Relaxed structures: Na4Mn4PAs3

In Na4Mn4PAs3, the spins of the Mn atoms were started parallel, alternating in sign from one plane of Mn to the next, or absent. Indices refer to the conventional cell of the ordered crystal (Pmm2). On the tetragonal axes of the simpler crystal in which P and As aren't told apart, (100) is of the type {100}. The atoms, the lattice and the sizes of the moments relaxed in each state.

Na4Mn4PAs3 (Pmm2), spins alternating (100) planes, relaxed in PBEsol:
{"group": "Pmm2", "cell": {"a": 3.987, "b": 7.975, "c": 6.979}, "sites": [["As", "1c", 0.5, 0, 0.2091], ["As", "2g", 0, 0.2517, 0.7952], ["Mn", "1a", 0, 0, 0.0014], ["Mn", "1b", 0, 0.5, 0.0062], ["Mn", "2h", 0.5, 0.2538, 0.0037], ["Na", "1c", 0.5, 0, 0.6469], ["Na", "1d", 0.5, 0.5, 0.6414], ["Na", "2g", 0, 0.2555, 0.353], ["P", "1d", 0.5, 0.5, 0.1911]]}

Na4Mn4PAs3 (Pmm2), no spin, relaxed in PBEsol:
{"group": "Pmm2", "cell": {"a": 3.752, "b": 7.488, "c": 7.194}, "sites": [["As", "1c", 0.5, 0, 0.2031], ["As", "2g", 0, 0.2497, 0.8045], ["Mn", "1a", 0, 0, 0.0039], ["Mn", "1b", 0, 0.5, 0.0051], ["Mn", "2h", 0.5, 0.2518, 0.004], ["Na", "1c", 0.5, 0, 0.6441], ["Na", "1d", 0.5, 0.5, 0.6458], ["Na", "2g", 0, 0.261, 0.3515], ["P", "1d", 0.5, 0.5, 0.178]]}
